Relaxed structures: CoNi2

In CoNi2, every Co atom was replaced by Mn or Pd. Each began in the structure of CoNi2, and the atoms and the lattice relaxed within its symmetry.

PdNi2 (C2/m), held on the lattice of CoNi2, spin-polarized, relaxed in PBEsol (VASP):
{"group": "C2/m", "cell": {"a": 7.717, "b": 3.46, "c": 4.896, "beta": 107.86}, "sites": [["Ni", "4i", 0.005, 0.5, 0.2659], ["Ni", "4i", 0.1605, 0, 0.5802], ["Pd", "4i", 0.1681, 0, 0.0955]]}
